Relaxed structures: Ag4AuSn

A uniaxial stress strained Ag4AuSn along [001]. Positive strain is tensile. Indices refer to the conventional cell of the ordered crystal (C2). The atoms and the rest of the lattice relaxed, so that the only stress is the imposed one.

Ag4AuSn (C2), relaxed in PBEsol (our DFT code):
{"group": "C2", "cell": {"a": 8.823, "b": 5.025, "c": 5.575, "beta": 121.25}, "sites": [["Ag", "4c", 0.1647, 0.8388, 0.0009], ["Ag", "4c", 0.1677, 0.9968, 0.5045], ["Au", "2a", 0, 0.3336, 0], ["Sn", "2b", 0, 0.4953, 0.5]]}

Ag4AuSn (C2), relaxed in BEEF-vdW (VASP):
{"group": "C2", "cell": {"a": 9.184, "b": 5.178, "c": 5.771, "beta": 121.34}, "sites": [["Ag", "4c", 0.1647, 0.8411, 0.0015], ["Ag", "4c", 0.1675, 0.9945, 0.5039], ["Au", "2a", 0, 0.3367, 0], ["Sn", "2b", 0, 0.492, 0.5]]}

Ag4AuSn (C2), relaxed in LDA (VASP):
{"group": "C2", "cell": {"a": 8.715, "b": 4.978, "c": 5.517, "beta": 121.23}, "sites": [["Ag", "4c", 0.1647, 0.838, 0.001], ["Ag", "4c", 0.1676, 0.9974, 0.5047], ["Au", "2a", 0, 0.3324, 0], ["Sn", "2b", 0, 0.4967, 0.5]]}

Ag4AuSn (C2), relaxed in r2SCAN+SOC (our DFT code):
{"group": "C2", "cell": {"a": 9.033, "b": 5.023, "c": 5.637, "beta": 121.42}, "sites": [["Ag", "4c", 0.1645, 0.8446, 0.0014], ["Ag", "4c", 0.1677, 0.9911, 0.5039], ["Au", "2a", 0, 0.3413, 0], ["Sn", "2b", 0, 0.4872, 0.5]]}

Ag4AuSn (C2), relaxed in HSE06 (our DFT code):
{"group": "C2", "cell": {"a": 9.215, "b": 5.01, "c": 5.676, "beta": 122.12}, "sites": [["Ag", "4c", 0.1649, 0.8476, 0.0016], ["Ag", "4c", 0.1667, 0.9879, 0.5016], ["Au", "2a", 0, 0.3455, 0], ["Sn", "2b", 0, 0.4835, 0.5]]}

Ag4AuSn (C2), -1.2% uniaxial strain along [001], relaxed in r2SCAN (our DFT code):
{"group": "C2", "cell": {"a": 8.958, "b": 5.085, "c": 5.586, "beta": 120.87}, "sites": [["Ag", "4c", 0.1649, 0.8396, 0.001], ["Ag", "4c", 0.1669, 0.9958, 0.5022], ["Au", "2a", 0, 0.3358, 0], ["Sn", "2b", 0, 0.4933, 0.5]]}

Ag4AuSn (C2), -1.2% uniaxial strain along [001], relaxed in PBEsol (our DFT code):
{"group": "C2", "cell": {"a": 8.777, "b": 5.063, "c": 5.509, "beta": 120.66}, "sites": [["Ag", "4c", 0.1647, 0.8362, 0.0003], ["Ag", "4c", 0.1676, 0.9993, 0.5038], ["Au", "2a", 0, 0.3308, 0], ["Sn", "2b", 0, 0.4983, 0.5]]}

Ag4AuSn (C2), -1.2% uniaxial strain along [001], relaxed in BEEF-vdW (VASP):
{"group": "C2", "cell": {"a": 9.124, "b": 5.223, "c": 5.701, "beta": 120.68}, "sites": [["Ag", "4c", 0.1647, 0.838, 0.001], ["Ag", "4c", 0.1672, 0.9976, 0.5033], ["Au", "2a", 0, 0.3332, 0], ["Sn", "2b", 0, 0.4956, 0.5]]}

Ag4AuSn (C2), -1.2% uniaxial strain along [001], relaxed in LDA (SIESTA):
{"group": "C2", "cell": {"a": 8.722, "b": 5.032, "c": 5.482, "beta": 120.73}, "sites": [["Ag", "4c", 0.164, 0.8373, 0.001], ["Ag", "4c", 0.168, 0.999, 0.5058], ["Au", "2a", 0, 0.3287, 0], ["Sn", "2b", 0, 0.4987, 0.5]]}

Ag4AuSn (C2), -2.4% uniaxial strain along [001], relaxed in r2SCAN (our DFT code):
{"group": "C2", "cell": {"a": 8.901, "b": 5.134, "c": 5.518, "beta": 120.19}, "sites": [["Ag", "4c", 0.1649, 0.8359, 0.9999], ["Ag", "4c", 0.1665, 0.9995, 0.5008], ["Au", "2a", 0, 0.332, 0], ["Sn", "2b", 0, 0.4972, 0.5]]}

Ag4AuSn (C2), -2.4% uniaxial strain along [001], relaxed in PBEsol (our DFT code):
{"group": "C2", "cell": {"a": 8.746, "b": 5.099, "c": 5.442, "beta": 120.02}, "sites": [["Ag", "4c", 0.1645, 0.834, 0.9995], ["Ag", "4c", 0.1674, 0.0015, 0.5031], ["Au", "2a", 0, 0.3283, 0], ["Sn", "2b", 0, 0.5007, 0.5]]}

Ag4AuSn (C2), -2.4% uniaxial strain along [001], relaxed in BEEF-vdW (VASP):
{"group": "C2", "cell": {"a": 9.086, "b": 5.26, "c": 5.632, "beta": 119.98}, "sites": [["Ag", "4c", 0.1647, 0.8355, 0.0004], ["Ag", "4c", 0.167, 0.0002, 0.5025], ["Au", "2a", 0, 0.3303, 0], ["Sn", "2b", 0, 0.4983, 0.5]]}

Ag4AuSn (C2), -2.4% uniaxial strain along [001], relaxed in LDA (SIESTA):
{"group": "C2", "cell": {"a": 8.683, "b": 5.068, "c": 5.415, "beta": 120.05}, "sites": [["Ag", "4c", 0.164, 0.835, 0.0005], ["Ag", "4c", 0.1678, 0.0015, 0.5052], ["Au", "2a", 0, 0.3256, 0], ["Sn", "2b", 0, 0.5015, 0.5]]}

Ag4AuSn (C2), -3.6% uniaxial strain along [001], relaxed in r2SCAN (our DFT code):
{"group": "C2", "cell": {"a": 8.861, "b": 5.174, "c": 5.451, "beta": 119.42}, "sites": [["Ag", "4c", 0.1648, 0.8331, 0.9988], ["Ag", "4c", 0.1663, 0.0023, 0.4997], ["Au", "2a", 0, 0.3289, 0], ["Sn", "2b", 0, 0.5003, 0.5]]}

Ag4AuSn (C2), -3.6% uniaxial strain along [001], relaxed in PBEsol (our DFT code):
{"group": "C2", "cell": {"a": 8.722, "b": 5.132, "c": 5.375, "beta": 119.3}, "sites": [["Ag", "4c", 0.1645, 0.8321, 0.9988], ["Ag", "4c", 0.1673, 0.0034, 0.5024], ["Au", "2a", 0, 0.326, 0], ["Sn", "2b", 0, 0.5029, 0.5]]}

Ag4AuSn (C2), -3.6% uniaxial strain along [001], relaxed in BEEF-vdW (VASP):
{"group": "C2", "cell": {"a": 9.048, "b": 5.298, "c": 5.563, "beta": 119.21}, "sites": [["Ag", "4c", 0.1648, 0.8329, 0.9996], ["Ag", "4c", 0.1668, 0.0029, 0.5014], ["Au", "2a", 0, 0.3271, 0], ["Sn", "2b", 0, 0.5013, 0.5]]}

Ag4AuSn (C2), -3.6% uniaxial strain along [001], relaxed in LDA (VASP):
{"group": "C2", "cell": {"a": 8.622, "b": 5.084, "c": 5.318, "beta": 119.31}, "sites": [["Ag", "4c", 0.1644, 0.8321, 0.9992], ["Ag", "4c", 0.1674, 0.0034, 0.5031], ["Au", "2a", 0, 0.3253, 0], ["Sn", "2b", 0, 0.5037, 0.5]]}

Ag4AuSn (C2), -3.6% uniaxial strain along [001], relaxed in r2SCAN+SOC (our DFT code):
{"group": "C2", "cell": {"a": 8.85, "b": 5.173, "c": 5.434, "beta": 119.34}, "sites": [["Ag", "4c", 0.1646, 0.8329, 0.9981], ["Ag", "4c", 0.1665, 0.0028, 0.4995], ["Au", "2a", 0, 0.3289, 0], ["Sn", "2b", 0, 0.4998, 0.5]]}

Ag4AuSn (C2), -3.6% uniaxial strain along [001], relaxed in HSE06 (our DFT code):
{"group": "C2", "cell": {"a": 8.845, "b": 5.227, "c": 5.472, "beta": 118.98}, "sites": [["Ag", "4c", 0.1648, 0.831, 0.997], ["Ag", "4c", 0.1663, 0.0044, 0.498], ["Au", "2a", 0, 0.3271, 0], ["Sn", "2b", 0, 0.5021, 0.5]]}

Ag4AuSn (C2), -3.6% uniaxial strain along [001], other dimensions held, relaxed in r2SCAN (our DFT code):
{"group": "C2", "cell": {"a": 8.969, "b": 5.021, "c": 5.451, "beta": 120.64}, "sites": [["Ag", "4c", 0.1647, 0.84, 0.9998], ["Ag", "4c", 0.167, 0.9954, 0.5016], ["Au", "2a", 0, 0.3368, 0], ["Sn", "2b", 0, 0.4924, 0.5]]}

Ag4AuSn (C2), -3.6% uniaxial strain along [001], other dimensions held, relaxed in PBEsol (our DFT code):
{"group": "C2", "cell": {"a": 8.74, "b": 5.024, "c": 5.375, "beta": 120.33}, "sites": [["Ag", "4c", 0.1647, 0.8354, 0.9995], ["Ag", "4c", 0.1674, 0.9999, 0.5029], ["Au", "2a", 0, 0.3304, 0], ["Sn", "2b", 0, 0.4991, 0.5]]}

Ag4AuSn (C2), -3.6% uniaxial strain along [001], other dimensions held, relaxed in BEEF-vdW (VASP):
{"group": "C2", "cell": {"a": 9.094, "b": 5.18, "c": 5.563, "beta": 120.41}, "sites": [["Ag", "4c", 0.1647, 0.8372, 0.0001], ["Ag", "4c", 0.1672, 0.9984, 0.5025], ["Au", "2a", 0, 0.3323, 0], ["Sn", "2b", 0, 0.4966, 0.5]]}

Ag4AuSn (C2), -3.6% uniaxial strain along [001], other dimensions held, relaxed in LDA (SIESTA):
{"group": "C2", "cell": {"a": 8.7, "b": 4.986, "c": 5.349, "beta": 120.49}, "sites": [["Ag", "4c", 0.1642, 0.837, 0.0007], ["Ag", "4c", 0.1678, 0.999, 0.505], ["Au", "2a", 0, 0.3287, 0], ["Sn", "2b", 0, 0.4994, 0.5]]}
